Tetragonal Ag2CuTiSe4 from first principles

Ag2CuTiSe4 was derived from Ag2CuSnSe4 (I-4) by replacing Sn by Ti.

Method
The geometry is from r2SCAN (VASP, 500 eV cutoff) under symmetry constraints. Values from PBEsol (GPAW) and the machine-learned potential SevenNet-l3i5 follow a separate relaxation.

Computing times, on virtual CPUs of a shared Intel Xeon server
Method | k-points | One run
r2SCAN (VASP) | 9×9×9 | not given
r2SCAN (GPAW) | 9×9×9 | 9.2 min on 8 CPUs
PBEsol (GPAW) | 9×9×9 | 3.4 min on 8 CPUs
SevenNet-l3i5 | n/a | under 1 s on 1 CPU
One run is the wall time to compute the 8-atom cell from scratch, at fixed geometry with those k-points, plus any analysis of its bands, orbitals and charges, which differs between methods.

The density of states is a broadened average over interpolated bands, and can be 20% or more from the value at the Fermi level itself.

Properties
Property | Method and value
Formation energy (eV/atom) | r2SCAN gives −0.507, PBEsol gives −0.356, SevenNet-l3i5 gives −0.449
Volume per atom (Å³) | r2SCAN gives 24.38, PBEsol gives 23.60, SevenNet-l3i5 gives 25.37
Bulk modulus (GPa) | SevenNet-l3i5 gives 52
Density of states at E_F (states/eV per atom) | r2SCAN gives 0.77, PBEsol gives 0.76

It has no band gap in r2SCAN, and the states at the Fermi level are mainly Se p and Cu d.

Stability
At 0 K, SevenNet-l3i5 finds no imaginary vibration in a supercell of 64 atoms.

Structure
The crystal is tetragonal (I-4). Its primitive cell in fractional coordinates:
a, b, c = 7.027, 7.027, 7.027 Å; α, β, γ = 130.68°, 130.68°, 72.32°
Cu 0.5 0.5 0
Se 0.4091 0.8746 0.0333
Se 0.1254 0.1587 0.5345
Se 0.8413 0.3757 0.9667
Se 0.6243 0.5909 0.4655
Ag 0 0 0
Ag 0.25 0.75 0.5
Ti 0.75 0.25 0.5